Relaxed structures: Co2ZrSi2

In Co2ZrSi2, one Si atom in 10 was replaced by Cd or Pb. All runs used one cell of 25 atoms, in which the atoms and the lattice relaxed.

Cd substituting for Si in Co2ZrSi2 (I4/mmm), 1 in 10, relaxed in r2SCAN:
{"group": "I4", "cell": {"a": 8.403, "c": 9.694}, "sites": [["Cd", "2a", 0, 0, 0.2078], ["Co", "4b", 0, 0.5, 0.3506], ["Co", "8c", 0.0988, 0.2026, 0.8451], ["Co", "8c", 0.1027, 0.2072, 0.3639], ["Si", "2a", 0, 0, 0.9591], ["Si", "8c", 0.1033, 0.6972, 0.4784], ["Si", "8c", 0.105, 0.6971, 0.7242], ["Zr", "2a", 0, 0, 0.6017], ["Zr", "8c", 0.1026, 0.6896, 0.0959]]}

Cd substituting for Si in Co2ZrSi2 (I4/mmm), 1 in 10, relaxed in PBEsol:
{"group": "I4", "cell": {"a": 8.359, "c": 9.677}, "sites": [["Cd", "2a", 0, 0, 0.2062], ["Co", "4b", 0, 0.5, 0.3506], ["Co", "8c", 0.0988, 0.203, 0.8447], ["Co", "8c", 0.102, 0.206, 0.364], ["Si", "2a", 0, 0, 0.9592], ["Si", "8c", 0.1035, 0.6969, 0.4793], ["Si", "8c", 0.1055, 0.6967, 0.7237], ["Zr", "2a", 0, 0, 0.6024], ["Zr", "8c", 0.1025, 0.6899, 0.0959]]}

Cd substituting for Si in Co2ZrSi2 (I4/mmm), 1 in 10, relaxed in HSE06:
{"group": "I4", "cell": {"a": 8.392, "c": 9.603}, "sites": [["Cd", "2a", 0, 0, 0.2089], ["Co", "4b", 0, 0.5, 0.3507], ["Co", "8c", 0.0986, 0.202, 0.8454], ["Co", "8c", 0.1034, 0.2082, 0.3639], ["Si", "2a", 0, 0, 0.9581], ["Si", "8c", 0.103, 0.6974, 0.4764], ["Si", "8c", 0.1048, 0.6973, 0.7257], ["Zr", "2a", 0, 0, 0.5998], ["Zr", "8c", 0.1021, 0.69, 0.0966]]}

Pb substituting for Si in Co2ZrSi2 (I4/mmm), 1 in 10, relaxed in r2SCAN:
{"group": "I4", "cell": {"a": 8.409, "c": 9.788}, "sites": [["Co", "4b", 0, 0.5, 0.3511], ["Co", "8c", 0.1005, 0.2034, 0.8442], ["Co", "8c", 0.1034, 0.2092, 0.3653], ["Pb", "2a", 0, 0, 0.2111], ["Si", "2a", 0, 0, 0.9516], ["Si", "8c", 0.1033, 0.6968, 0.7235], ["Si", "8c", 0.1039, 0.6963, 0.4801], ["Zr", "2a", 0, 0, 0.6036], ["Zr", "8c", 0.1036, 0.6878, 0.0948]]}

Pb substituting for Si in Co2ZrSi2 (I4/mmm), 1 in 10, relaxed in PBEsol:
{"group": "I4", "cell": {"a": 8.373, "c": 9.758}, "sites": [["Co", "4b", 0, 0.5, 0.3511], ["Co", "8c", 0.1005, 0.2038, 0.844], ["Co", "8c", 0.1032, 0.2088, 0.3654], ["Pb", "2a", 0, 0, 0.2104], ["Si", "2a", 0, 0, 0.9518], ["Si", "8c", 0.1035, 0.6967, 0.723], ["Si", "8c", 0.1039, 0.6962, 0.4806], ["Zr", "2a", 0, 0, 0.6036], ["Zr", "8c", 0.1034, 0.6883, 0.0949]]}

Pb substituting for Si in Co2ZrSi2 (I4/mmm), 1 in 10, relaxed in HSE06:
{"group": "I4", "cell": {"a": 8.382, "c": 9.718}, "sites": [["Co", "4b", 0, 0.5, 0.3511], ["Co", "8c", 0.1002, 0.2028, 0.8438], ["Co", "8c", 0.1032, 0.2084, 0.3658], ["Pb", "2a", 0, 0, 0.2115], ["Si", "2a", 0, 0, 0.951], ["Si", "8c", 0.1038, 0.6963, 0.725], ["Si", "8c", 0.1043, 0.6956, 0.4786], ["Zr", "2a", 0, 0, 0.6024], ["Zr", "8c", 0.1035, 0.6886, 0.095]]}
